Crystal record: GdAu3In3 (Pmmn)

The starting structure is that of SrAu3In3 (Pmmn), with Sr replaced by Gd.

VASP relaxed the atoms and the lattice in PBE+U, with PBE PAW potentials (In_d, Gd, Au), a 520 eV cutoff, Gaussian smearing of 0.1 eV, U = 6 eV on Gd f and 6×4×2 k-points along the computed cell's own vectors. The spins are collinear and spin–orbit coupling is left out, so no moment has an orbital part. An atom's moment is the part within a sphere round it, so the atoms' moments needn't add up to the cell's. In a test, a search of spin orders like the one below ended with antiparallel spins for three in four known antiferromagnets, and with parallel ones for seven in eight ferromagnets.

Computing times, on virtual CPUs of a shared Intel Xeon server
Method | k-points | Work | Runs | Total CPU time
PBE+U (VASP) | 6×4×2 | 1 cell of 28 atoms, relaxed | 11 | 62 h
A total includes any relaxation, mostly from another method's geometry, and further runs for band edges, spin states, other properties or references, whose cells and meshes can differ.

The PBE+U formation energy is against the pure elements, each relaxed by the same method, and has no fitted corrections. In a test on known compounds, such values lay typically 0.05 eV per atom from measured enthalpies, and over 0.18 in one case of ten. It doesn't show whether the crystal is stable against other compounds.

The crystal is orthorhombic (Pmmn). Its 28-atom cell in POSCAR format:
GdAu3In3
1.0
4.5642 0 0
0 7.5252 0
0 0 18.9904
In Gd Au
12 4 12
Direct
0 0.2866 0.4406
0.5 0.2134 0.0594
0 0.7134 0.4406
0 0 0.183
0.5 0.7866 0.0594
0.5 0.5 0.317
0 0.2866 0.9406
0.5 0.2134 0.5594
0 0.7134 0.9406
0 0 0.683
0.5 0.7866 0.5594
0.5 0.5 0.817
0.5 0 0.3501
0 0.5 0.1499
0.5 0 0.8501
0 0.5 0.6499
0 0.7478 0.2969
0.5 0.7522 0.2031
0.5 0.5 0.4669
0 0 0.0331
0.5 0.2478 0.2031
0 0.2522 0.2969
0 0.7478 0.7969
0.5 0.7522 0.7031
0.5 0.5 0.9669
0 0 0.5331
0.5 0.2478 0.7031
0 0.2522 0.7969

Spin moments in μB, in the same order of atoms:
PBE+U: 0.00 0.00 0.00 0.00 0.00 0.00 0.00 0.00 0.00 0.00 0.00 0.00 6.95 6.95 −6.95 −6.95 0.00 0.00 0.00 0.00 0.00 0.00 0.00 0.00 0.00 0.00 0.00 0.00

Property | Method and value
Net spin moment of the 28-atom cell | PBE+U gives 0.00 μB
Formation energy | PBE+U gives −0.426 eV/atom
Volume | PBE+U gives 23.29 Å³ per atom

In PBE+U the state given has antiparallel spins that cancel, and no gap or one of under 0.1 eV. Its spins started with sizes of 7 μB on Gd. The cell was doubled to hold this order. The crystal was first relaxed from a start with parallel spins, and two other patterns of signs were then tried at that geometry. The lower lay 2 meV per atom of Gd below the first state, so it was relaxed in its turn and is the one given. The first had parallel spins, with a net moment of 29.01 μB for this cell. So small a difference leaves the true order open. The relaxation kept the symmetry of the atoms and their starting spins. Any distortions of under 0.02 Å were then averaged out.